Relaxed structures: PdAg4Sn

The outermost plane of Ag on both faces of a (100) film of PdAg4Sn was replaced by Ni, Cu or Au. The film has 12 atoms in its cell. They relaxed, at the in-plane lattice that an earlier step gave it.

A (100) film of PdAg4Sn, about 9 Å thick (on the ordered crystal's own axes), relaxed in PBEsol:
12
Lattice="5.5642 0 0 0 4.2641 0 0 0 20.2456" pbc="T T F"
Ag 0.372 0 6.707
Ag 3.076 0 6.652
Sn 4.512 2.132 7.777
Pd 1.723 2.132 7.976
Ag 3.089 0 9.443
Ag 0.359 0 9.546
Ag 4.477 2.132 10.7
Ag 1.747 2.132 10.802
Pd 3.113 0 12.269
Sn 0.324 0 12.469
Ag 4.465 2.132 13.539
Ag 1.76 2.132 13.594

A (100) film of PdAg4Sn, about 9 Å thick (on the ordered crystal's own axes), relaxed in r2SCAN:
12
Lattice="5.5642 0 0 0 4.2641 0 0 0 20.2456" pbc="T T F"
Ag 0.402 0 6.612
Ag 3.11 0 6.574
Sn 4.548 2.132 7.74
Pd 1.752 2.132 7.932
Ag 3.098 0 9.427
Ag 0.363 0 9.515
Ag 4.474 2.132 10.73
Ag 1.739 2.132 10.819
Pd 3.084 0 12.314
Sn 0.289 0 12.506
Ag 4.435 2.132 13.634
Ag 1.726 2.132 13.672

A (100) film of PdAg4Sn, about 9 Å thick (on the ordered crystal's own axes), with Ni for the outermost Ag, relaxed in PBEsol:
12
Lattice="5.5642 0 0 0 4.2641 0 0 0 19.9398" pbc="T T F"
Sn 3.122 2.132 7.18
Ni 1.682 0 7.318
Ni 4.565 0 7.296
Pd 0.342 2.132 7.775
Ag 0.336 0 9.55
Ag 3.112 0 9.472
Ag 4.501 2.132 10.39
Ag 1.725 2.132 10.468
Pd 4.494 0 12.165
Ni 0.271 2.132 12.643
Ni 3.154 2.132 12.621
Sn 1.714 0 12.759

A (100) film of PdAg4Sn, about 9 Å thick (on the ordered crystal's own axes), with Ni for the outermost Ag, relaxed in r2SCAN:
12
Lattice="5.5642 0 0 0 4.2641 0 0 0 19.9398" pbc="T T F"
Sn 3.118 2.132 7.02
Ni 1.689 0 7.222
Ni 4.551 0 7.201
Pd 0.336 2.132 7.704
Ag 3.111 0 9.401
Ag 0.334 0 9.486
Ag 1.726 2.132 10.539
Ag 4.502 2.132 10.454
Pd 4.501 0 12.236
Ni 0.285 2.132 12.739
Ni 3.147 2.132 12.717
Sn 1.718 0 12.919

A (100) film of PdAg4Sn, about 9 Å thick (on the ordered crystal's own axes), with Cu for the outermost Ag, relaxed in PBEsol:
12
Lattice="5.5642 0 0 0 4.2641 0 0 0 19.9398" pbc="T T F"
Cu 1.633 0 7.181
Cu 4.625 0 7.199
Sn 3.131 2.132 7.265
Pd 0.357 2.132 7.788
Ag 3.099 0 9.407
Ag 0.35 0 9.547
Ag 4.487 2.132 10.393
Ag 1.738 2.132 10.533
Pd 4.479 0 12.152
Sn 1.705 0 12.675
Cu 0.211 2.132 12.741
Cu 3.203 2.132 12.759

A (100) film of PdAg4Sn, about 9 Å thick (on the ordered crystal's own axes), with Cu for the outermost Ag, relaxed in r2SCAN:
12
Lattice="5.5642 0 0 0 4.2641 0 0 0 19.9398" pbc="T T F"
Cu 1.626 0 7.106
Cu 4.606 0 7.12
Sn 3.115 2.132 7.139
Pd 0.339 2.132 7.726
Ag 3.098 0 9.357
Ag 0.349 0 9.506
Ag 4.488 2.132 10.434
Ag 1.738 2.132 10.582
Pd 4.498 0 12.214
Sn 1.721 0 12.801
Cu 0.231 2.132 12.82
Cu 3.21 2.132 12.833

A (100) film of PdAg4Sn, about 9 Å thick (on the ordered crystal's own axes), with Au for the outermost Ag, relaxed in PBEsol:
12
Lattice="5.5642 0 0 0 4.2641 0 0 0 19.9398" pbc="T T F"
Au 2.985 0 6.517
Au 0.287 0 6.581
Sn 4.432 2.132 7.522
Pd 1.637 2.132 7.854
Ag 3.075 0 9.299
Ag 0.355 0 9.461
Ag 4.481 2.132 10.479
Ag 1.762 2.132 10.641
Pd 3.199 0 12.086
Sn 0.405 0 12.418
Au 1.851 2.132 13.423
Au 4.549 2.132 13.358

A (100) film of PdAg4Sn, about 9 Å thick (on the ordered crystal's own axes), with Au for the outermost Ag, relaxed in r2SCAN:
12
Lattice="5.5642 0 0 0 4.2641 0 0 0 19.9398" pbc="T T F"
Au 3.02 0 6.446
Au 0.321 0 6.491
Sn 4.468 2.132 7.457
Pd 1.663 2.132 7.826
Ag 3.079 0 9.281
Ag 0.356 0 9.442
Ag 4.48 2.132 10.497
Ag 1.757 2.132 10.659
Pd 3.173 0 12.114
Sn 0.369 0 12.483
Au 4.515 2.132 13.449
Au 1.816 2.132 13.493
